Relaxed structures: Pb3Sn2S4Se

Films of Pb3Sn2S4Se with (100) faces were cut to different thicknesses. Each has the bulk's composition, and bare surfaces. The in-plane lattice was held at the bulk's, and all atoms relaxed.

Pb3Sn2S4Se (I4mm), relaxed in HSE06:
{"group": "I4mm", "cell": {"a": 4.207, "c": 30.134}, "sites": [["Pb", "2a", 0, 0, 0.3984], ["Pb", "2a", 0, 0, 0.5953], ["Pb", "2a", 0, 0, 0.7982], ["S", "2a", 0, 0, 0.1057], ["S", "2a", 0, 0, 0.3042], ["S", "2a", 0, 0, 0.5002], ["S", "2a", 0, 0, 0.9069], ["Se", "2a", 0, 0, 0.7009], ["Sn", "2a", 0, 0, 0.1948], ["Sn", "2a", 0, 0, 0.9954]]}

The (100) surface of Pb3Sn2S4Se (I4mm), 4.2 Å film, relaxed in HSE06:
20
Lattice="4.2068 0 0 0 30.1315 0 0 0 15.0796" pbc="T T F"
Pb 2.103 3.134 6.425
Pb 2.103 21.087 6.441
Pb 2.103 27.329 6.363
Sn 2.103 15.256 6.52
Sn 2.103 9.286 6.661
Se 2.103 24.003 6.664
S 2.103 5.828 6.96
S 2.103 17.858 6.975
S 2.103 30.044 6.965
S 2.103 11.899 7.061
S 0 26.965 8.019
S 0 2.792 8.105
S 0 14.978 8.114
S 0 20.894 8.12
Se 0 8.937 8.415
Sn 0 24.351 8.419
Sn 0 0.19 8.56
Pb 0 6.021 8.639
Pb 0 12.263 8.716
Pb 0 18.2 8.655

The (100) surface of Pb3Sn2S4Se (I4mm), 4.2 Å film, relaxed in PBEsol:
20
Lattice="4.1531 0 0 0 29.405 0 0 0 15.0796" pbc="T T F"
Pb 2.077 26.63 6.194
Pb 2.077 20.481 6.334
Se 2.077 23.463 6.418
Pb 2.077 3.061 6.455
Sn 2.077 14.751 6.652
S 2.077 29.394 6.8
Sn 2.077 8.973 6.876
S 2.077 17.469 6.928
S 2.077 5.814 7.039
S 2.077 11.691 7.194
S 0 26.393 7.886
S 0 20.517 8.04
S 0 2.767 8.152
Sn 0 23.676 8.204
S 0 14.691 8.28
Sn 0 0.048 8.428
Pb 0 17.764 8.625
Pb 0 5.779 8.745
Se 0 8.761 8.662
Pb 0 11.927 8.886

The (100) surface of Pb3Sn2S4Se (I4mm), 4.2 Å film, relaxed in r2SCAN:
20
Lattice="4.207 0 0 0 30.1822 0 0 0 15.0796" pbc="T T F"
Pb 2.104 27.378 6.34
Pb 2.104 3.141 6.414
Pb 2.104 21.122 6.425
Sn 2.104 15.283 6.516
Sn 2.104 9.306 6.66
Se 2.104 24.039 6.662
S 2.104 5.837 6.965
S 2.104 17.885 6.976
S 2.104 30.092 6.961
S 2.104 11.918 7.074
S 0 27.009 8.006
S 0 2.794 8.104
S 0 15.001 8.118
S 0 20.928 8.115
Se 0 8.948 8.417
Sn 0 24.397 8.42
Sn 0 0.192 8.564
Pb 0 6.031 8.655
Pb 0 12.287 8.74
Pb 0 18.232 8.666

The (100) surface of Pb3Sn2S4Se (I4mm), 6.2 Å film, relaxed in HSE06:
30
Lattice="4.2068 0 0 0 30.1315 0 0 0 17.1591" pbc="T T F"
Sn 2.103 9.36 6.547
Se 2.103 23.928 6.544
Pb 2.103 3.189 6.573
S 2.103 5.672 6.603
S 2.103 11.751 6.6
S 2.103 17.78 6.601
Pb 2.103 21.319 6.593
Pb 2.103 27.393 6.577
Sn 2.103 15.389 6.659
S 2.103 29.884 6.705
S 0 2.905 8.58
Pb 0 5.926 8.58
Se 0 9.041 8.58
Pb 0 12.08 8.58
S 0 15.168 8.58
Pb 0 18.152 8.58
S 0 21.172 8.58
Sn 0 24.171 8.58
S 0 27.119 8.58
Sn 0 30.106 8.58
Sn 2.103 15.389 10.5
S 2.103 29.884 10.454
Pb 2.103 3.189 10.586
S 2.103 5.672 10.556
Sn 2.103 9.36 10.612
S 2.103 11.751 10.559
S 2.103 17.78 10.558
Pb 2.103 21.319 10.566
Se 2.103 23.928 10.615
Pb 2.103 27.393 10.582

The (100) surface of Pb3Sn2S4Se (I4mm), 6.2 Å film, relaxed in PBEsol:
30
Lattice="4.1531 0 0 0 29.405 0 0 0 17.1591" pbc="T T F"
Pb 2.077 3.09 6.579
S 2.077 5.601 6.617
Sn 2.077 9.09 6.556
S 2.077 11.506 6.612
S 2.077 17.384 6.614
Pb 2.077 20.742 6.597
Se 2.077 23.385 6.578
Pb 2.077 26.688 6.57
Sn 2.077 14.967 6.676
S 2.077 29.212 6.747
S 0 2.817 8.58
Pb 0 5.798 8.58
Se 0 8.803 8.58
Pb 0 11.812 8.58
S 0 14.781 8.58
Pb 0 17.737 8.58
S 0 20.662 8.58
Sn 0 23.6 8.58
S 0 26.462 8.58
Sn 0 29.38 8.58
S 2.077 29.212 10.413
S 2.077 5.601 10.542
S 2.077 11.506 10.547
Sn 2.077 14.967 10.483
S 2.077 17.384 10.545
Pb 2.077 3.09 10.581
Sn 2.077 9.09 10.603
Pb 2.077 20.742 10.562
Se 2.077 23.385 10.581
Pb 2.077 26.688 10.589

The (100) surface of Pb3Sn2S4Se (I4mm), 6.2 Å film, relaxed in r2SCAN:
30
Lattice="4.207 0 0 0 30.1822 0 0 0 17.1591" pbc="T T F"
Sn 2.104 9.367 6.544
Pb 2.104 3.179 6.563
S 2.104 5.674 6.604
S 2.104 11.764 6.601
S 2.104 17.819 6.601
Pb 2.104 21.352 6.583
Se 2.104 23.976 6.553
Pb 2.104 27.431 6.563
Sn 2.104 15.421 6.658
S 2.104 29.938 6.716
S 0 2.888 8.58
Pb 0 5.943 8.58
Se 0 9.048 8.58
Pb 0 12.118 8.58
S 0 15.195 8.58
Pb 0 18.212 8.58
S 0 21.208 8.58
Sn 0 24.233 8.58
S 0 27.157 8.58
Sn 0 30.163 8.58
S 2.104 29.938 10.444
Sn 2.104 15.421 10.501
Pb 2.104 3.179 10.596
S 2.104 5.674 10.556
Sn 2.104 9.367 10.615
S 2.104 11.764 10.559
S 2.104 17.819 10.558
Pb 2.104 21.352 10.576
Se 2.104 23.976 10.607
Pb 2.104 27.431 10.596

The (100) surface of Pb3Sn2S4Se (I4mm), 8.3 Å film, relaxed in HSE06:
40
Lattice="4.2068 0 0 0 30.1315 0 0 0 19.2387" pbc="T T F"
Pb 2.103 21.125 5.802
Se 2.103 24.022 5.993
Sn 2.103 15.257 6.104
Pb 2.103 27.351 6.133
S 2.103 17.847 6.308
Pb 2.103 3.175 6.773
Sn 2.103 9.36 6.822
S 2.103 30.006 6.942
S 2.103 11.925 7.043
S 2.103 5.805 7.297
S 0 20.945 7.499
S 0 15.1 7.739
Sn 0 24.136 7.808
S 0 26.835 7.764
Pb 0 18.114 8.048
S 0 2.65 8.463
Se 0 9.075 8.62
Sn 0 30.127 8.555
Pb 0 12.422 8.71
Pb 0 6.169 8.988
Pb 2.103 21.234 10.251
Pb 2.103 27.488 10.529
Se 2.103 24.141 10.618
Sn 2.103 15.061 10.683
S 2.103 17.715 10.776
Pb 2.103 3.048 11.19
Sn 2.103 9.07 11.431
S 2.103 0.034 11.5
S 2.103 11.77 11.474
S 2.103 5.879 11.739
S 0 20.871 11.942
S 0 26.991 12.196
S 0 14.94 12.297
Sn 0 24.426 12.416
Pb 0 18.241 12.465
S 0 2.782 12.93
Sn 0 0.191 13.135
Pb 0 12.286 13.106
Se 0 8.957 13.246
Pb 0 6.059 13.437

The (100) surface of Pb3Sn2S4Se (I4mm), 8.3 Å film, relaxed in PBEsol:
40
Lattice="4.1531 0 0 0 29.405 0 0 0 19.2387" pbc="T T F"
Se 2.077 23.443 5.825
Pb 2.077 20.526 5.884
Pb 2.077 26.689 5.952
Sn 2.077 14.796 6.55
S 2.077 17.434 6.558
Pb 2.077 3.124 6.696
S 2.077 29.369 6.75
Sn 2.077 9.06 7.18
S 2.077 5.787 7.293
S 2.077 11.672 7.351
S 0 20.552 7.618
S 0 26.276 7.626
Sn 0 23.524 7.668
S 0 14.781 8.217
Pb 0 17.728 8.315
S 0 2.645 8.405
Sn 0 29.343 8.399
Pb 0 5.856 9.041
Se 0 8.816 9.016
Pb 0 12.035 9.076
Pb 2.077 20.559 10.198
Se 2.077 23.519 10.223
Pb 2.077 26.737 10.162
Sn 2.077 14.64 10.84
S 2.077 17.348 10.834
Pb 2.077 3.025 10.924
S 2.077 0.079 11.021
S 2.077 5.849 11.621
Sn 2.077 8.822 11.571
S 2.077 11.573 11.613
S 0 20.489 11.946
S 0 26.374 11.888
Sn 0 23.763 12.059
S 0 14.666 12.489
Pb 0 17.827 12.542
Sn 0 0.094 12.689
S 0 2.731 12.68
Pb 0 11.987 13.287
Pb 0 5.824 13.354
Se 0 8.74 13.414

The (100) surface of Pb3Sn2S4Se (I4mm), 8.3 Å film, relaxed in r2SCAN:
40
Lattice="4.207 0 0 0 30.1822 0 0 0 19.2387" pbc="T T F"
Pb 2.104 21.148 5.778
Se 2.104 24.05 5.989
Sn 2.104 15.296 6.129
Pb 2.104 27.389 6.121
S 2.104 17.887 6.344
Pb 2.104 3.181 6.764
Sn 2.104 9.391 6.826
S 2.104 30.046 6.94
S 2.104 11.956 7.074
S 2.104 5.806 7.327
S 0 20.979 7.487
S 0 15.137 7.772
Sn 0 24.163 7.805
S 0 26.863 7.764
Pb 0 18.161 8.096
S 0 2.645 8.462
Se 0 9.09 8.626
Sn 0 30.173 8.56
Pb 0 12.456 8.754
Pb 0 6.186 9.027
Pb 2.104 21.277 10.212
Pb 2.104 27.547 10.485
Se 2.104 24.181 10.612
Sn 2.104 15.082 10.679
S 2.104 17.736 10.777
Pb 2.104 3.07 11.142
Sn 2.104 9.072 11.433
S 2.104 0.046 11.466
S 2.104 11.772 11.475
S 2.104 5.888 11.752
S 0 20.897 11.912
S 0 27.047 12.165
S 0 14.955 12.299
Sn 0 24.482 12.413
Pb 0 18.272 12.474
S 0 2.796 12.894
Sn 0 0.204 13.11
Pb 0 12.298 13.117
Se 0 8.959 13.25
Pb 0 6.057 13.461

The (100) surface of Pb3Sn2S4Se (I4mm), 8.3 Å film, relaxed in r2SCAN+rVV10:
40
Lattice="4.181 0 0 0 29.8618 0 0 0 19.2387" pbc="T T F"
Pb 2.09 20.904 5.778
Se 2.09 23.812 6.017
Sn 2.09 15.125 6.142
Pb 2.09 27.08 6.163
S 2.09 17.724 6.35
Pb 2.09 3.135 6.808
Sn 2.09 9.268 6.865
S 2.09 29.742 7.004
S 2.09 11.839 7.082
S 2.09 5.769 7.361
S 0 20.78 7.493
S 0 14.991 7.792
Sn 0 23.881 7.843
S 0 26.588 7.821
Pb 0 17.97 8.119
S 0 2.638 8.523
Sn 0 29.834 8.628
Se 0 9.003 8.68
Pb 0 12.303 8.783
Pb 0 6.093 9.075
Pb 2.09 21.024 10.164
Pb 2.09 27.234 10.456
Sn 2.09 14.903 10.61
Se 2.09 23.934 10.558
S 2.09 17.569 10.716
Pb 2.09 3.039 11.12
S 2.09 0.06 11.447
Sn 2.09 8.95 11.396
S 2.09 11.657 11.417
S 2.09 5.849 11.745
S 0 20.7 11.878
S 0 14.812 12.235
S 0 26.77 12.156
Pb 0 18.066 12.431
Sn 0 24.199 12.374
S 0 2.793 12.888
Sn 0 0.194 13.096
Pb 0 12.149 13.076
Se 0 8.881 13.221
Pb 0 5.973 13.461
